Relaxed structures: SrMgAg2Ga2

Films of SrMgAg2Ga2 were cut with (10-10) or (11-20) faces. Each has the bulk's composition, and bare surfaces. The in-plane lattice was held at the bulk's, and all atoms relaxed.

SrMgAg2Ga2 (P-3m1), relaxed in r2SCAN (VASP):
{"group": "P-3m1", "cell": {"a": 4.505, "c": 7.481}, "sites": [["Ag", "2d", "1/3", "2/3", 0.3288], ["Ga", "2d", "1/3", "2/3", 0.7078], ["Mg", "1b", 0, 0, 0.5], ["Sr", "1a", 0, 0, 0]]}

SrMgAg2Ga2 (P-3m1), relaxed in PBEsol (GPAW):
{"group": "P-3m1", "cell": {"a": 4.483, "c": 7.382}, "sites": [["Ag", "2d", "1/3", "2/3", 0.3269], ["Ga", "2d", "1/3", "2/3", 0.7108], ["Mg", "1b", 0, 0, 0.5], ["Sr", "1a", 0, 0, 0]]}

The (10-10) surface of SrMgAg2Ga2 (P-3m1), 11.6 Å film, relaxed in r2SCAN (VASP):
18
Lattice="4.5048 0 0 0 7.4806 0 0 0 23.3481" pbc="T T F"
Ag 0 2.537 6.493
Ga 0 5.108 6.51
Sr 2.252 7.449 7.676
Mg 2.252 3.773 7.755
Ga 0 2.151 9.018
Ag 0 5.075 9.163
Ag 2.252 2.439 10.347
Ga 2.252 5.34 10.395
Sr 0 0 11.674
Mg 0 3.74 11.674
Ga 2.252 2.14 12.953
Ag 2.252 5.041 13.001
Ag 0 2.406 14.185
Ga 0 5.33 14.33
Mg 2.252 3.707 15.593
Sr 2.252 0.032 15.672
Ga 0 2.372 16.838
Ag 0 4.944 16.855

The (10-10) surface of SrMgAg2Ga2 (P-3m1), 11.6 Å film, relaxed in PBEsol (GPAW):
18
Lattice="4.483 0 0 0 7.382 0 0 0 23.3481" pbc="T T F"
Ag 0 2.472 6.531
Ga 0 5.04 6.497
Sr 2.241 7.359 7.696
Mg 2.241 3.703 7.771
Ga 0 2.109 9.055
Ag 0 5.023 9.152
Ag 2.241 2.391 10.367
Ga 2.241 5.286 10.391
Sr 0 0 11.674
Mg 0 3.691 11.674
Ga 2.241 2.096 12.957
Ag 2.241 4.991 12.981
Ag 0 2.359 14.196
Ga 0 5.273 14.293
Mg 2.241 3.679 15.577
Sr 2.241 0.023 15.652
Ag 0 4.91 16.817
Ga 0 2.342 16.851

The (11-20) surface of SrMgAg2Ga2 (P-3m1), 9.0 Å film, relaxed in r2SCAN (VASP):
24
Lattice="7.4806 0 0 0 7.8026 0 0 0 19.7213" pbc="T T F"
Ga 2.29 1.392 6.424
Ga 5.191 6.41 6.424
Ag 4.912 1.204 6.502
Sr 0 3.901 6.461
Mg 3.74 3.901 6.537
Ag 2.569 6.598 6.502
Ga 5.351 2.624 8.646
Ga 2.13 5.178 8.646
Sr 0 0 8.657
Mg 3.74 0 8.808
Ag 2.393 2.572 8.794
Ag 5.088 5.23 8.794
Ag 5.088 1.329 10.927
Mg 3.74 3.901 10.913
Ag 2.393 6.474 10.927
Ga 2.13 1.277 11.075
Sr 0 3.901 11.065
Ga 5.351 6.526 11.075
Mg 3.74 0 13.184
Ag 2.569 2.697 13.219
Ag 4.912 5.105 13.219
Sr 0 0 13.26
Ga 5.191 2.509 13.297
Ga 2.29 5.293 13.297

The (11-20) surface of SrMgAg2Ga2 (P-3m1), 9.0 Å film, relaxed in PBEsol (GPAW):
24
Lattice="7.382 0 0 0 7.7648 0 0 0 19.7213" pbc="T T F"
Ga 2.241 1.348 6.428
Ga 5.141 6.417 6.428
Ag 4.865 1.226 6.523
Sr 0 3.882 6.497
Mg 3.691 3.882 6.528
Ag 2.517 6.538 6.523
Sr 0 0 8.662
Ga 5.285 2.613 8.675
Ga 2.097 5.151 8.675
Mg 3.691 0 8.817
Ag 2.338 2.558 8.776
Ag 5.044 5.206 8.776
Ag 5.044 1.324 10.945
Mg 3.691 3.882 10.905
Ag 2.338 6.441 10.945
Ga 2.097 1.269 11.047
Ga 5.285 6.496 11.047
Sr 0 3.882 11.059
Sr 0 0 13.225
Mg 3.691 0 13.194
Ag 2.517 2.656 13.199
Ag 4.865 5.109 13.199
Ga 5.141 2.535 13.293
Ga 2.241 5.23 13.293
